Relaxed structures from a DFT study of interstitial W in AlF3 (R-3c)

They can include metastable forms and reference structures, such as a clean host or a free molecule. Learned potentials proposed many of the starting structures, and made any amorphous part.

A periodic cell (Al16F48W, charge +4, net moment 2 μB), relaxed in DD-RSH-CAM:
65
Lattice="-4.884 -8.4593 0 -9.768 0 0 -4.884 -2.8198 -8.323" pbc="T T T"
Al -19.486 -11.251 -8.311
Al -14.713 -11.262 -8.31
Al -12.126 -7.131 -8.244
F -12.075 -5.578 -7.478
F -9.502 -9.803 -7.39
F -13.632 -7.464 -7.398
F -16.037 -8.077 -7.313
F -6.858 -5.69 -7.297
F -8.774 -3.868 -7.27
F -11.182 -3.256 -7.319
F -6.301 -3.17 -7.297
F -14.324 -9.903 -7.221
F -8.67 -7.436 -7.242
F -11.135 -7.97 -7.142
F -13.659 -3.692 -7.131
Al -7.319 -4.269 -6.538
Al -9.713 -8.509 -6.263
Al -14.69 -8.427 -6.288
Al -12.214 -4.216 -6.293
F -10.797 -4.873 -5.38
F -8.388 -9.028 -5.281
F -10.872 -9.517 -5.202
F -13.277 -8.689 -5.244
F -15.025 -6.918 -5.221
F -13.233 -5.212 -5.202
F -15.68 -9.349 -5.148
F -10.013 -7.215 -5.089
F -8.231 -5.208 -5.119
F -12.346 -2.896 -5.127
F -6.097 -4.444 -5.02
F -7.813 -2.803 -5.044
Al -17.092 -9.864 -4.194
Al -12.279 -9.578 -4.215
Al -9.998 -5.81 -4.179
Al -14.449 -5.712 -4.127
W -7.465 -4.133 -3.569
F -9.465 -4.137 -3.447
F -7.159 -8.359 -3.203
F -11.803 -8.423 -3.069
F -11.276 -6.009 -3.091
F -6.403 -5.839 -3.073
F -4.572 -4.28 -3.088
F -6.342 -2.587 -3.114
F -3.843 -1.897 -3.149
F -8.705 -1.74 -3.134
F -13.637 -6.738 -3.046
F -8.748 -6.397 -3.032
F -11.155 -2.26 -3.042
Al -9.848 -2.702 -2.056
Al -7.383 -7.159 -1.981
Al -12.219 -7.059 -1.975
Al -4.729 -2.825 -1.97
F -8.194 -3.552 -1.691
F -5.91 -7.614 -1.159
F -10.73 -3.858 -1.105
F -5.213 -1.416 -1.067
F -13.211 -8.094 -0.993
F -8.413 -8.091 -0.985
F -10.798 -7.415 -1.028
F -12.586 -5.638 -1.032
F -5.884 -3.837 -1.022
F -3.377 -3.214 -0.993
F -7.528 -5.732 -0.944
F -9.931 -1.503 -0.868
Al -12.17 -4.296 -0.004

A periodic cell (Al16F48W, net moment 2 μB), relaxed in DD-RSH-CAM:
65
Lattice="-4.884 -8.4593 0 -9.768 0 0 -4.884 -2.8198 -8.323" pbc="T T T"
Al -14.569 -11.267 -8.311
Al -12.055 -7.17 -8.222
Al -7.339 -7.092 -8.22
F -9.551 -10.011 -7.36
F -8.757 -7.573 -7.353
F -11.093 -3.315 -7.353
F -14.337 -9.876 -7.256
F -13.524 -7.529 -7.263
F -13.366 -4.124 -7.256
F -11.144 -8.187 -7.187
F -16.032 -8.035 -7.165
F -8.697 -3.778 -7.177
F -11.669 -5.792 -7.136
F -7.115 -5.689 -7.147
F -6.354 -3.22 -7.099
Al -9.716 -8.564 -6.277
Al -14.582 -8.466 -6.214
Al -12.055 -4.307 -6.179
Al -7.341 -4.25 -6.114
F -13.133 -8.902 -5.272
F -8.298 -8.93 -5.344
F -12.455 -2.817 -5.299
F -10.666 -9.525 -5.164
F -14.837 -7.052 -5.185
F -9.949 -7.056 -5.187
F -5.859 -4.687 -5.219
F -10.66 -4.585 -5.208
F -15.628 -9.418 -5.146
F -13.131 -5.205 -5.091
F -7.58 -2.834 -5.063
F -8.295 -5.187 -5.025
Al -17.106 -9.859 -4.25
Al -12.058 -9.804 -4.185
Al -14.582 -5.642 -4.153
Al -9.71 -5.53 -4.08
F -11.232 -2.42 -3.254
F -7.114 -8.422 -3.216
F -11.667 -8.32 -3.227
F -6.265 -6.075 -3.205
F -11.145 -5.925 -3.19
F -3.812 -1.873 -3.19
F -13.524 -6.584 -3.106
F -4.567 -4.235 -3.105
F -8.48 -1.519 -3.102
F -8.758 -6.547 -3.02
F -9.545 -4.106 -3.013
F -6.208 -2.336 -3.017
Al -7.341 -7.015 -2.147
Al -12.051 -6.935 -2.149
Al -4.802 -2.841 -2.055
Al -10.327 -2.582 -1.832
F -5.921 -7.413 -1.218
F -13.036 -7.867 -1.132
F -10.678 -7.451 -1.097
F -8.311 -7.986 -0.994
F -7.517 -5.676 -1.014
F -12.394 -5.603 -1.04
F -3.426 -3.296 -1.047
W -8.344 -1.421 -1.018
F -5.084 -1.412 -1.024
F -1.705 -1.401 -1.011
F -5.794 -3.834 -0.946
F -8.155 -3.409 -0.907
F -10.804 -3.858 -0.822
Al -0.53 -0.187 -0.168

A periodic cell (Al16F48W, charge -3, net moment 1 μB), relaxed in DD-RSH-CAM:
65
Lattice="-4.884 -8.4593 0 -9.768 0 0 -4.884 -2.8198 -8.323" pbc="T T T"
Al -14.659 -11.236 -8.292
Al -7.333 -7.021 -8.29
Al -12.194 -6.912 -8.113
F -8.645 -3.66 -7.353
F -14.368 -9.76 -7.285
F -8.685 -7.575 -7.297
F -7.072 -5.653 -7.26
F -13.524 -3.808 -7.277
F -6.209 -3.424 -7.338
F -9.492 -9.942 -7.161
F -16.013 -7.971 -7.236
F -11.112 -7.992 -7.224
F -11.115 -3.197 -7.211
F -11.639 -5.607 -7.074
F -13.591 -7.258 -7.029
Al -9.753 -8.476 -6.213
Al -14.651 -8.393 -6.192
Al -12.2 -4.191 -6.195
Al -7.36 -4.204 -6.146
F -8.765 -5.227 -5.743
F -7.569 -2.417 -5.64
F -5.685 -4.774 -5.476
F -10.139 -7.041 -5.265
F -15.7 -9.458 -5.216
F -8.342 -8.918 -5.234
F -13.268 -8.74 -5.178
F -13.185 -5.255 -5.166
F -12.602 -2.785 -5.216
F -10.794 -9.352 -5.121
F -15.032 -7.094 -5.066
F -10.92 -4.49 -5.054
F -7.414 -4.102 -4.338
Al -12.223 -9.833 -4.224
Al -14.617 -5.605 -4.17
Al -9.799 -5.606 -4.204
Al -12.177 -1.444 -4.151
F -8.711 -1.901 -3.329
F -7.121 -8.475 -3.187
F -11.309 -6.166 -3.239
F -4.519 -4.129 -3.192
F -11.104 -2.423 -3.182
F -12.112 -8.503 -3.053
F -9.69 -8.331 -3.113
F -13.627 -6.573 -3.057
F -6.107 -5.839 -3.074
F -6.225 -2.297 -3.126
F -3.698 -1.963 -3.052
W -8.047 -5.029 -2.666
Al -8.435 -7.367 -2.637
Al -9.677 -3.037 -2.154
Al -12.238 -7.05 -2.076
Al -4.896 -2.793 -2.069
F -9.951 -1.433 -1.18
F -5.997 -3.797 -1.081
F -8.449 -8.063 -1.012
F -10.875 -7.482 -0.99
F -12.457 -5.606 -1.034
F -3.594 -3.297 -0.982
F -5.233 -1.438 -0.965
F -13.216 -7.97 -0.933
F -5.867 -7.492 -0.95
F -10.905 -3.675 -0.95
F -7.805 -5.468 -0.634
F -8.206 -2.904 -0.618
Al -9.798 -0.046 -0.056

A periodic cell (Al16F48W, charge -1, net moment 1 μB), relaxed in DD-RSH-CAM:
65
Lattice="-4.884 -8.4593 0 -9.768 0 0 -4.884 -2.8198 -8.323" pbc="T T T"
Al -17.007 -7.177 -8.284
Al -12.207 -7.122 -8.275
F -6.209 -3.362 -7.355
F -14.336 -9.977 -7.282
F -15.972 -8.194 -7.307
F -13.558 -7.6 -7.275
F -8.614 -7.627 -7.256
F -11.915 -5.688 -7.256
F -9.499 -9.935 -7.248
F -11.1 -8.041 -7.235
F -6.848 -5.827 -7.159
F -8.506 -4.045 -7.17
F -13.591 -3.812 -7.21
F -11.277 -3.133 -7.104
Al -14.61 -8.545 -6.238
Al -9.713 -8.514 -6.227
Al -12.218 -4.291 -6.184
Al -7.169 -4.341 -6.188
F -8.293 -8.978 -5.278
F -13.165 -5.395 -5.251
F -10.744 -4.724 -5.263
F -5.771 -4.679 -5.252
F -15.636 -9.547 -5.222
F -10.784 -9.423 -5.166
F -13.233 -8.966 -5.226
F -14.929 -7.117 -5.232
F -9.952 -7.083 -5.218
F -7.507 -2.86 -5.242
F -8.245 -5.24 -5.092
F -12.488 -2.928 -5.079
Al -9.707 -5.674 -4.183
Al -14.532 -5.639 -4.16
Al -7.298 -1.454 -4.189
Al -12.119 -1.428 -4.182
F -6.83 -8.369 -3.261
F -13.601 -6.776 -3.181
F -11.134 -6.136 -3.219
F -6.199 -5.998 -3.193
F -4.338 -4.348 -3.223
F -6.286 -2.426 -3.168
F -8.683 -1.941 -3.179
F -11.903 -8.489 -3.141
F -8.631 -6.593 -3.141
F -9.489 -4.269 -3.139
F -11.077 -2.363 -3.073
F -3.626 -1.643 -3.118
Al -7.172 -6.986 -2.18
Al -12.239 -7.039 -2.149
Al -9.723 -2.876 -2.075
Al -5.776 -2.152 -1.515
F -8.21 -7.832 -1.147
F -5.847 -7.518 -1.101
F -10.895 -7.293 -1.051
F -12.502 -5.637 -1.123
F -7.493 -5.65 -1.058
F -9.982 -1.446 -1.051
F -13.281 -7.899 -0.998
F -10.792 -3.831 -1.021
F -6.043 -3.793 -0.993
F -8.462 -3.455 -1.018
F -7.174 -1.422 -1.006
W -3.633 -1.423 -1.028
F -3.411 -3.43 -0.874
Al -10.136 -8.428 -0.016
Al -9.711 -0.034 -0.009

A periodic cell (Al16F48W, charge -2, net moment 2 μB), relaxed in DD-RSH-CAM:
65
Lattice="-4.884 -8.4593 0 -9.768 0 0 -4.884 -2.8198 -8.323" pbc="T T T"
Al -14.672 -11.245 -8.265
Al -7.331 -7.015 -8.289
Al -12.197 -6.933 -8.116
F -6.239 -3.399 -7.354
F -14.363 -9.762 -7.284
F -8.687 -7.558 -7.288
F -7.083 -5.626 -7.283
F -13.557 -3.829 -7.312
F -8.698 -3.686 -7.283
F -9.498 -9.934 -7.177
F -16.007 -7.954 -7.235
F -11.12 -7.99 -7.227
F -11.158 -3.176 -7.225
F -11.689 -5.581 -7.145
F -13.584 -7.259 -7.037
Al -9.749 -8.474 -6.218
Al -14.653 -8.396 -6.192
Al -12.233 -4.184 -6.226
Al -7.341 -4.193 -6.139
F -8.672 -5.272 -5.632
F -7.551 -2.45 -5.599
F -5.721 -4.76 -5.47
F -10.136 -7.03 -5.252
F -15.706 -9.471 -5.229
F -8.339 -8.91 -5.228
F -13.28 -8.768 -5.171
F -13.197 -5.247 -5.185
F -12.626 -2.797 -5.23
F -10.794 -9.336 -5.123
F -15.023 -7.091 -5.071
F -10.911 -4.499 -5.108
Al -12.21 -9.821 -4.209
Al -14.616 -5.6 -4.176
Al -9.847 -5.594 -4.218
F -7.396 -4.085 -4.223
Al -12.179 -1.469 -4.18
F -8.682 -1.91 -3.276
F -7.061 -8.502 -3.197
F -11.257 -6.121 -3.188
F -4.549 -4.124 -3.199
F -11.093 -2.447 -3.21
F -12.088 -8.47 -3.068
F -9.644 -8.297 -3.11
F -13.601 -6.54 -3.065
F -6.129 -5.869 -3.101
F -6.21 -2.262 -3.105
F -3.687 -1.949 -3.049
Al -8.328 -7.457 -2.592
W -8.055 -5.01 -2.639
Al -9.704 -2.984 -2.151
Al -12.236 -7.04 -2.062
Al -4.889 -2.791 -2.065
F -9.975 -1.43 -1.184
F -6.002 -3.811 -1.077
F -8.428 -8.062 -0.968
F -10.85 -7.474 -0.999
F -5.889 -7.485 -0.98
F -12.454 -5.609 -1.018
F -10.889 -3.689 -0.97
F -3.588 -3.306 -0.995
F -5.214 -1.434 -0.955
F -13.228 -7.97 -0.946
F -8.246 -3.017 -0.762
F -7.861 -5.49 -0.65
Al -0.049 -0.025 -0.064

A periodic cell (Al16F48W, atomic moments summing to 1.8 μB), relaxed in r2SCAN:
65
Lattice="-4.884 -8.4593 0 -9.768 0 0 -4.884 -2.8198 -8.323" pbc="T T T"
Al -14.591 -11.264 -8.315
Al -12.047 -7.205 -8.211
Al -7.343 -7.078 -8.221
F -9.421 -10.009 -7.337
F -8.808 -7.453 -7.32
F -13.582 -7.424 -7.262
F -13.431 -4.315 -7.251
F -11.18 -3.212 -7.35
F -14.215 -9.887 -7.243
F -11.193 -8.313 -7.182
F -16.089 -8.145 -7.18
F -11.544 -5.807 -7.151
F -6.964 -5.672 -7.159
F -8.765 -3.889 -7.199
F -6.446 -3.068 -7.12
Al -9.707 -8.558 -6.256
Al -14.586 -8.47 -6.211
Al -12.056 -4.324 -6.183
Al -7.343 -4.228 -6.129
F -13.065 -8.785 -5.281
F -8.237 -8.82 -5.312
F -12.596 -2.83 -5.308
F -10.608 -9.627 -5.151
F -14.979 -7.053 -5.186
F -10.069 -7.055 -5.181
F -5.803 -4.565 -5.225
F -10.605 -4.486 -5.221
F -15.566 -9.54 -5.136
F -13.069 -5.324 -5.087
F -8.239 -5.299 -5.064
F -7.718 -2.821 -5.053
Al -17.106 -9.882 -4.236
Al -12.056 -9.788 -4.181
Al -14.588 -5.639 -4.157
Al -9.7 -5.535 -4.099
F -6.966 -8.438 -3.205
F -11.539 -8.303 -3.211
F -6.322 -5.966 -3.189
F -11.191 -5.793 -3.184
F -11.319 -2.576 -3.241
F -3.876 -1.764 -3.169
F -13.578 -6.69 -3.115
F -4.446 -4.226 -3.117
F -8.541 -1.329 -3.109
F -8.808 -6.661 -3.049
F -9.41 -4.104 -3.033
F -6.29 -2.441 -3.02
Al -12.045 -6.9 -2.16
Al -7.345 -7.029 -2.144
Al -4.82 -2.845 -2.05
Al -10.283 -2.63 -1.856
F -5.877 -7.318 -1.186
F -12.984 -7.861 -1.082
F -10.632 -7.308 -1.072
F -12.545 -5.565 -1.064
F -8.29 -8.091 -1.016
F -7.661 -5.713 -0.988
F -5.741 -3.974 -0.962
F -8.092 -3.416 -0.964
F -3.404 -3.186 -1.02
W -8.329 -1.412 -1.021
F -5.235 -1.411 -1.026
F -1.656 -1.406 -1.015
F -10.758 -3.959 -0.854
Al -0.485 -0.144 -0.147

A periodic cell (Al16F48W, charge -1, atomic moments summing to 0.9 μB), relaxed in r2SCAN:
65
Lattice="-4.884 -8.4593 0 -9.768 0 0 -4.884 -2.8198 -8.323" pbc="T T T"
Al -16.997 -7.207 -8.272
Al -12.221 -7.129 -8.269
F -14.242 -9.984 -7.275
F -16.049 -8.304 -7.259
F -13.64 -7.5 -7.275
F -8.697 -7.473 -7.254
F -6.285 -3.236 -7.335
F -9.348 -9.932 -7.238
F -11.178 -8.178 -7.24
F -6.698 -5.827 -7.192
F -11.798 -5.708 -7.239
F -8.561 -4.235 -7.163
F -13.659 -3.923 -7.237
F -11.343 -3.039 -7.146
Al -14.608 -8.541 -6.217
Al -9.713 -8.509 -6.225
Al -7.16 -4.354 -6.186
Al -12.217 -4.278 -6.205
F -8.204 -8.833 -5.294
F -13.113 -5.465 -5.256
F -10.689 -4.609 -5.27
F -15.547 -9.644 -5.183
F -10.708 -9.547 -5.16
F -13.156 -8.86 -5.231
F -15.029 -7.098 -5.216
F -10.108 -7.085 -5.212
F -5.709 -4.563 -5.243
F -7.658 -2.873 -5.244
F -8.172 -5.375 -5.09
F -12.599 -2.898 -5.107
Al -16.993 -9.87 -4.191
Al -9.71 -5.67 -4.188
Al -14.517 -5.618 -4.151
Al -7.298 -1.465 -4.183
F -11.783 -8.478 -3.155
F -6.704 -8.364 -3.231
F -13.651 -6.858 -3.19
F -11.194 -6.004 -3.204
F -6.246 -5.87 -3.188
F -9.35 -4.256 -3.158
F -4.211 -4.337 -3.192
F -6.344 -2.554 -3.179
F -8.749 -1.822 -3.158
F -3.69 -1.487 -3.153
F -8.695 -6.714 -3.148
F -11.17 -2.479 -3.068
Al -12.239 -7.041 -2.152
Al -7.168 -6.952 -2.189
Al -9.744 -2.881 -2.074
Al -5.756 -2.227 -1.522
F -8.147 -7.851 -1.099
F -5.798 -7.362 -1.073
F -10.831 -7.205 -1.069
F -12.634 -5.689 -1.063
F -7.668 -5.626 -1.084
F -10.143 -1.442 -1.05
F -13.261 -7.992 -1.03
F -10.734 -3.997 -1.045
F -5.992 -3.918 -1.003
F -8.444 -3.353 -0.99
F -3.33 -3.425 -0.958
F -7.148 -1.432 -0.99
W -3.626 -1.423 -1.023
Al -10.119 -8.428 -0.047
Al -9.729 -0.021 -0.01
